Relaxed structures: Cu2CdGeSe4

The amount of As in Cu2CdGeSe4 was varied, by putting it in place of one Se atom in cells of 32 and 8 atoms. In each cell the atoms and the lattice relaxed.

As substituting for Se in Cu2CdGeSe4 (I-42m), 6.25% As, relaxed in r2SCAN (VASP):
32
Lattice="5.7769 -5.7769 -0.0048 -5.7424 -5.7424 0 0.0219 -5.7643 -11.1426" pbc="T T T"
Ge 2.89 -8.633 -11.135
Cd 0.022 -5.764 -11.103
Se 1.592 -13.077 -9.658
Se -1.514 -9.971 -9.654
Se 4.23 -9.972 -9.643
Se 1.574 -7.316 -9.603
Cu 0.045 -14.4 -8.36
Cu 2.916 -11.53 -8.36
Cu -2.841 -11.492 -8.334
Cu 0.007 -8.644 -8.334
Se -1.287 -12.85 -7.096
Se -4.416 -10.18 -7.076
Se 1.365 -10.198 -7.096
Se -1.304 -7.069 -7.076
Ge 0.043 -11.528 -5.598
Cd -2.879 -8.606 -5.605
Cd 2.838 -8.58 -5.529
Ge 0.081 -5.823 -5.512
Se -1.309 -10.176 -4.102
Se -4.419 -7.066 -4.064
Se -1.323 -4.419 -4.132
As 1.38 -7.122 -3.973
Cu 0.041 -8.656 -2.798
Cu 2.914 -5.784 -2.798
Cu -2.825 -5.742 -2.811
Cu 0 -2.918 -2.811
Se 1.593 -10.004 -1.505
Se -1.53 -7.321 -1.526
Se 4.262 -7.335 -1.505
Se 1.579 -4.213 -1.526
Ge 2.905 -8.648 -0.008
Cd 0.016 -5.758 -0.03

As substituting for Se in Cu2CdGeSe4 (I-42m), 6.25% As, relaxed in PBEsol (GPAW):
32
Lattice="5.7315 -5.7315 -0.0046 -5.6993 -5.6993 0 0.0205 -5.7198 -11.1172" pbc="T T T"
Ge 2.861 -8.56 -11.114
Cd 0.018 -5.718 -11.077
Se 1.561 -12.959 -9.624
Se -1.488 -9.911 -9.619
Se 4.207 -9.906 -9.614
Se 1.542 -7.241 -9.566
Cu 0.042 -14.292 -8.345
Cu -2.82 -11.404 -8.316
Cu 2.893 -11.441 -8.345
Cu 0.006 -8.578 -8.316
Se -1.296 -12.768 -7.091
Se -4.372 -10.089 -7.069
Se 1.37 -10.103 -7.091
Se -1.31 -7.027 -7.069
Ge 0.038 -11.436 -5.584
Cd -2.863 -8.535 -5.591
Cd 2.812 -8.511 -5.524
Ge 0.082 -5.782 -5.499
Se -1.321 -10.077 -4.086
Se -1.331 -4.369 -4.119
Se -4.373 -7.025 -4.04
As 1.381 -7.08 -3.94
Cu 0.033 -8.608 -2.776
Cu -2.802 -5.699 -2.808
Cu 2.909 -5.732 -2.776
Cu 0 -2.897 -2.808
Se 1.569 -9.949 -1.514
Se -1.501 -7.251 -1.538
Se 4.249 -7.268 -1.514
Se 1.552 -4.198 -1.538
Cd 0.014 -5.714 -0.031
Ge -2.85 -2.85 -0.002

As substituting for Se in Cu2CdGeSe4 (I-42m), 25% As, relaxed in r2SCAN (VASP):
8
Lattice="0.085 -5.7191 -0.0113 -5.7191 0.085 0.0113 2.9128 -2.9128 -5.6293" pbc="T T T"
Cd 2.908 -8.542 -5.612
Ge 0.15 -5.784 -5.585
Se -1.271 -4.363 -4.196
As 1.454 -7.088 -4.044
Cu -2.747 -5.672 -2.817
Cu 0.038 -2.887 -2.817
Se -4.101 -4.133 -1.543
Se -1.501 -1.533 -1.543

As substituting for Se in Cu2CdGeSe4 (I-42m), 25% As, relaxed in PBEsol (GPAW):
8
Lattice="0.0852 -5.6789 -0.0094 -5.6789 0.0852 0.0094 2.8909 -2.8909 -5.6039" pbc="T T T"
Cd 2.882 -8.475 -5.596
Ge 0.148 -5.742 -5.556
Se -1.283 -4.311 -4.18
As 1.456 -7.05 -4.004
Cu -2.71 -5.622 -2.797
Cu 0.028 -2.883 -2.797
Se -4.083 -4.118 -1.55
Se -1.476 -1.511 -1.55
